Relaxed structures: TiNiAl2

In TiNiAl2, every Ni atom was replaced by Co, Cu or Pt. Each began in the structure of TiNiAl2, and the atoms and the lattice relaxed within its symmetry.

TiPtAl2 (Pmn21), held on the lattice of TiNiAl2, relaxed in PBEsol (VASP):
{"group": "Pmn2_1", "cell": {"a": 4.156, "b": 5.039, "c": 5.33}, "sites": [["Al", "2a", 0, 0.1435, 0.881], ["Al", "2a", 0, 0.6866, 0.6215], ["Pt", "2a", 0, 0.161, 0.3734], ["Ti", "2a", 0, 0.6401, 0.1242]]}
